Relaxed structures: In2Al3Sb2As3

In In2Al3Sb2As3, one Sb atom in 6 (next to 1 Al and 3 In) was replaced by Si, Sn or Te. All runs used one cell of 30 atoms, in which the atoms and the lattice relaxed.

In2Al3Sb2As3 (Cm), relaxed in r2SCAN (VASP):
{"group": "Cm", "cell": {"a": 7.39, "b": 4.267, "c": 17.652, "beta": 98.03}, "sites": [["Al", "2a", 0.0062, 0, 0.0187], ["Al", "2a", 0.1953, 0, 0.5853], ["Al", "2a", 0.4005, 0, 0.2009], ["As", "2a", 0.0535, 0, 0.1598], ["As", "2a", 0.3486, 0.5, 0.5451], ["As", "2a", 0.4469, 0, 0.3407], ["In", "2a", 0.1011, 0.5, 0.8044], ["In", "2a", 0.2978, 0.5, 0.3933], ["Sb", "2a", 0.1548, 0.5, 0.9648], ["Sb", "2a", 0.2453, 0, 0.737]]}

In2Al3Sb2As3 (Cm), relaxed in PBEsol (VASP):
{"group": "Cm", "cell": {"a": 7.373, "b": 4.26, "c": 17.645, "beta": 98.0}, "sites": [["Al", "2a", 0.0064, 0, 0.0194], ["Al", "2a", 0.1949, 0, 0.5839], ["Al", "2a", 0.4004, 0, 0.2006], ["As", "2a", 0.0537, 0, 0.1604], ["As", "2a", 0.3484, 0.5, 0.5447], ["As", "2a", 0.4468, 0, 0.3408], ["In", "2a", 0.1018, 0.5, 0.8054], ["In", "2a", 0.2976, 0.5, 0.3931], ["Sb", "2a", 0.1547, 0.5, 0.965], ["Sb", "2a", 0.2453, 0, 0.7366]]}

Si substituting for Sb (next to 1 Al and 3 In) in In2Al3Sb2As3 (Cm), 1 in 6, spin-polarized, relaxed in r2SCAN (VASP):
30
Lattice="-6.3424 -3.6654 0.0007 -6.3394 3.66 0.0015 2.1162 -1.2218 -17.457" pbc="T T T"
Al -6.345 -1.226 -17.139
Al -2.113 -1.218 -17.14
Al -4.22 2.437 -17.139
As -6.336 -1.223 -14.676
As -2.112 -1.227 -14.677
As -4.227 2.441 -14.675
Al -2.11 1.218 -13.951
Al -4.226 -2.444 -13.945
Al -6.339 1.217 -13.944
As -4.227 -2.44 -11.503
As -6.343 1.216 -11.502
As -2.109 1.217 -11.508
In -8.458 -0.009 -10.561
In -4.225 0.004 -10.562
In 0.007 -0.004 -10.563
As -8.458 -0.011 -7.913
As -4.223 0.005 -7.914
As 0.012 -0.007 -7.915
Al -6.337 -1.226 -7.229
Al -2.109 -1.224 -7.23
Al -4.222 2.437 -7.112
Si -4.228 2.441 -4.654
Sb -6.343 -1.224 -4.565
Sb -2.114 -1.22 -4.566
In -4.224 -2.644 -3.456
In -6.165 1.314 -3.455
In -2.283 1.318 -3.454
Sb -4.232 -2.442 -0.657
Sb -6.343 1.22 -0.656
Sb -2.117 1.222 -0.656

Si substituting for Sb (next to 1 Al and 3 In) in In2Al3Sb2As3 (Cm), 1 in 6, spin-polarized, relaxed in PBEsol (VASP):
30
Lattice="-6.3323 -3.6599 0.0009 -6.3289 3.654 0.0018 2.1133 -1.2201 -17.3996" pbc="T T T"
Al -6.335 -1.226 -17.088
Al -2.11 -1.214 -17.089
Al -4.211 2.431 -17.087
As -6.325 -1.222 -14.623
As -2.108 -1.225 -14.624
As -4.219 2.436 -14.622
Al -4.218 -2.441 -13.902
Al -6.327 1.214 -13.901
Al -2.106 1.216 -13.909
As -4.22 -2.437 -11.457
As -6.332 1.213 -11.456
As -2.105 1.215 -11.462
In -8.443 -0.009 -10.521
In -4.217 0.003 -10.522
In 0.007 -0.004 -10.523
As -8.443 -0.012 -7.883
As -4.215 0.005 -7.884
As 0.014 -0.008 -7.885
Al -6.325 -1.226 -7.203
Al -2.105 -1.224 -7.204
Al -4.213 2.432 -7.093
Si -4.222 2.438 -4.639
Sb -6.333 -1.222 -4.543
Sb -2.112 -1.218 -4.544
In -4.218 -2.641 -3.451
In -6.154 1.314 -3.45
In -2.282 1.317 -3.449
Sb -4.226 -2.436 -0.666
Sb -6.335 1.218 -0.665
Sb -2.112 1.22 -0.664

Sn substituting for Sb (next to 1 Al and 3 In) in In2Al3Sb2As3 (Cm), 1 in 6, spin-polarized, relaxed in r2SCAN (VASP):
30
Lattice="-6.3661 -3.6792 0.0002 -6.3629 3.6736 0.0005 2.1221 -1.2252 -17.6211" pbc="T T T"
Al -6.374 -1.232 -17.26
Al -2.123 -1.217 -17.26
Al -4.233 2.444 -17.266
As -6.366 -1.229 -14.795
As -2.122 -1.225 -14.795
As -4.24 2.448 -14.802
Al -4.244 -2.455 -14.076
Al -6.361 1.223 -14.076
Al -2.122 1.225 -14.071
As -4.244 -2.462 -11.633
As -6.356 1.227 -11.633
As -2.128 1.229 -11.629
In -8.474 0.002 -10.699
In -4.242 -0.015 -10.699
In -0.008 0.005 -10.699
As -8.475 0 -8.048
As -4.241 -0.014 -8.048
As -0.005 0.003 -8.049
Al -4.238 2.447 -7.353
Al -6.363 -1.23 -7.321
Al -2.119 -1.228 -7.321
Sn -4.245 2.451 -4.725
Sb -6.368 -1.231 -4.629
Sb -2.121 -1.222 -4.63
In -4.239 -2.52 -3.402
In -6.303 1.252 -3.401
In -2.179 1.258 -3.396
Sb -4.246 -2.439 -0.603
Sb -6.376 1.217 -0.603
Sb -2.115 1.221 -0.599

Sn substituting for Sb (next to 1 Al and 3 In) in In2Al3Sb2As3 (Cm), 1 in 6, spin-polarized, relaxed in PBEsol (VASP):
30
Lattice="-6.3549 -3.674 0.0009 -6.3506 3.6665 0.0018 2.1208 -1.2244 -17.5642" pbc="T T T"
Al -6.363 -1.231 -17.209
Al -2.119 -1.215 -17.21
Al -4.223 2.438 -17.217
As -4.229 2.442 -14.751
As -6.352 -1.23 -14.742
As -2.116 -1.224 -14.743
Al -4.234 -2.454 -14.033
Al -6.347 1.219 -14.032
Al -2.116 1.222 -14.028
As -4.235 -2.461 -11.587
As -6.341 1.224 -11.586
As -2.124 1.226 -11.583
In -8.455 0.001 -10.658
In -4.232 -0.019 -10.659
In -0.008 0.005 -10.66
As -8.456 -0.002 -8.015
As -4.231 -0.016 -8.016
As -0.003 0.002 -8.017
Al -6.348 -1.231 -7.29
Al -2.113 -1.227 -7.291
Al -4.227 2.441 -7.334
Sn -4.237 2.446 -4.713
Sb -6.355 -1.231 -4.606
Sb -2.115 -1.221 -4.607
In -4.229 -2.521 -3.396
In -6.286 1.249 -3.395
In -2.178 1.258 -3.391
Sb -4.241 -2.433 -0.612
Sb -6.368 1.215 -0.611
Sb -2.113 1.22 -0.607

Te substituting for Sb (next to 1 Al and 3 In) in In2Al3Sb2As3 (Cm), 1 in 6, relaxed in r2SCAN (VASP):
30
Lattice="-6.4318 -3.7008 0.0033 -6.4427 3.7197 0.0066 2.1613 -1.2478 -17.4801" pbc="T T T"
Al -2.133 -1.251 -17.101
Al -6.415 -1.228 -17.098
Al -4.293 2.479 -17.092
As -2.135 -1.246 -14.653
As -6.42 -1.229 -14.65
As -4.288 2.476 -14.643
Al -4.282 -2.471 -13.958
Al -6.433 1.243 -13.954
Al -2.135 1.233 -13.974
As -4.276 -2.471 -11.507
As -6.43 1.238 -11.503
As -2.13 1.23 -11.521
In -8.577 0 -10.637
In -4.278 0.008 -10.64
In 0.012 -0.007 -10.637
As -8.574 0.008 -7.953
As -4.283 0.001 -7.956
As -0.002 0.001 -7.955
Al -4.289 2.476 -7.385
Al -6.44 -1.228 -7.327
Al -2.145 -1.23 -7.33
Sb -6.43 -1.238 -4.643
Sb -2.132 -1.233 -4.647
Te -4.288 2.476 -4.627
In -4.279 -2.389 -3.371
In -6.503 1.199 -3.368
In -2.077 1.199 -3.357
Sb -4.29 -2.483 -0.57
Sb -2.16 1.247 -0.554
Sb -6.426 1.256 -0.567

Te substituting for Sb (next to 1 Al and 3 In) in In2Al3Sb2As3 (Cm), 1 in 6, relaxed in PBEsol (VASP):
30
Lattice="-6.4204 -3.6934 0.0033 -6.432 3.7135 0.0066 2.1577 -1.2458 -17.4083" pbc="T T T"
Al -2.129 -1.252 -17.037
Al -6.401 -1.224 -17.033
Al -4.286 2.475 -17.027
As -6.41 -1.227 -14.582
As -2.131 -1.242 -14.585
As -4.281 2.472 -14.575
Al -4.275 -2.465 -13.906
Al -6.423 1.242 -13.902
Al -2.133 1.231 -13.922
As -4.268 -2.465 -11.45
As -2.125 1.227 -11.465
As -6.42 1.235 -11.447
In -8.563 0 -10.588
In -4.27 0.009 -10.591
In 0.014 -0.008 -10.589
As -8.56 0.009 -7.915
As -4.276 0.002 -7.918
As 0 0 -7.917
Al -4.283 2.473 -7.353
Al -6.428 -1.225 -7.303
Al -2.142 -1.228 -7.306
Sb -6.419 -1.234 -4.626
Sb -2.129 -1.231 -4.63
Te -4.28 2.471 -4.604
In -4.272 -2.387 -3.362
In -6.49 1.2 -3.359
In -2.075 1.198 -3.349
Sb -4.281 -2.481 -0.575
Sb -2.157 1.245 -0.561
Sb -6.413 1.255 -0.572
